Relaxed structures: TiPtSSe3

One point defect at a time was put into TiPtSSe3: Se vacancy (site 3 of 3); H interstitial. The perfect cell has 24 atoms. Its lattice was held, and the atoms relaxed.

A neutral Se vacancy (site 3 of 3) in TiPtSSe3 (P3m1), 24-atom cell, relaxed in PBE+D3(BJ) (GPAW):
{"group": "P3m1", "cell": {"a": 7.205, "c": 10.732}, "sites": [["Pt", "1b", "1/3", "2/3", 0.4973], ["Pt", "3d", 0.3292, 0.1646, 0.496], ["S", "1a", 0, 0, 0.1299], ["S", "3d", 0.5011, 0.0023, 0.131], ["Se", "1c", "2/3", "1/3", 0.3751], ["Se", "1c", "2/3", "1/3", 0.8655], ["Se", "3d", 0.1655, 0.3309, 0.3711], ["Se", "3d", 0.1674, 0.3347, 0.8657], ["Se", "3d", 0.5001, 0.0001, 0.6255], ["Ti", "1b", "1/3", "2/3", 0.0119], ["Ti", "3d", 0.3321, 0.166, 0.0084]]}

A neutral H interstitial in TiPtSSe3 (P3m1), 24-atom cell, relaxed in PBE+D3(BJ) (GPAW):
{"group": "P3m1", "cell": {"a": 7.205, "c": 10.732}, "sites": [["H", "1a", 0, 0, 0.2381], ["Pt", "1b", "1/3", "2/3", 0.4983], ["Pt", "3d", 0.3337, 0.1668, 0.4988], ["S", "1a", 0, 0, 0.1104], ["S", "3d", 0.001, 0.5005, 0.1239], ["Se", "1a", 0, 0, 0.6262], ["Se", "1c", "2/3", "1/3", 0.3695], ["Se", "1c", "2/3", "1/3", 0.8495], ["Se", "3d", 0.0009, 0.5004, 0.6254], ["Se", "3d", 0.1653, 0.3305, 0.8607], ["Se", "3d", 0.1667, 0.3333, 0.3706], ["Ti", "1b", "1/3", "2/3", 0.9988], ["Ti", "3d", 0.3553, 0.1777, 0.0001]]}
